Relaxed structures: LiCoO2

In LiCoO2, every Co atom was replaced by Al or Rh. Each began in the structure of LiCoO2, and the atoms and the lattice relaxed within its symmetry.

LiCoO2 (R-3m), relaxed in PBEsol (VASP):
{"group": "R-3m", "cell": {"a": 2.815, "c": 13.797}, "sites": [["Co", "3b", 0, 0, 0.5], ["Li", "3a", 0, 0, 0], ["O", "6c", 0, 0, 0.2391]]}

LiCoO2 (R-3m), relaxed in PBE (GPAW):
{"group": "R-3m", "cell": {"a": 2.858, "c": 14.09}, "sites": [["Co", "3b", 0, 0, 0.5], ["Li", "3a", 0, 0, 0], ["O", "6c", 0, 0, 0.2388]]}

LiAlO2 (R-3m), relaxed in PBE (GPAW):
{"group": "R-3m", "cell": {"a": 2.836, "c": 14.434}, "sites": [["Al", "3b", 0, 0, 0.5], ["Li", "3a", 0, 0, 0], ["O", "6c", 0, 0, 0.2382]]}

LiRhO2 (R-3m), relaxed in PBEsol (VASP):
{"group": "R-3m", "cell": {"a": 3.047, "c": 13.895}, "sites": [["Li", "3a", 0, 0, 0], ["O", "6c", 0, 0, 0.2424], ["Rh", "3b", 0, 0, 0.5]]}

LiRhO2 (R-3m), held on the lattice of LiCoO2, relaxed in PBEsol (VASP):
{"group": "R-3m", "cell": {"a": 2.815, "c": 13.797}, "sites": [["Li", "3a", 0, 0, 0], ["O", "6c", 0, 0, 0.2512], ["Rh", "3b", 0, 0, 0.5]]}
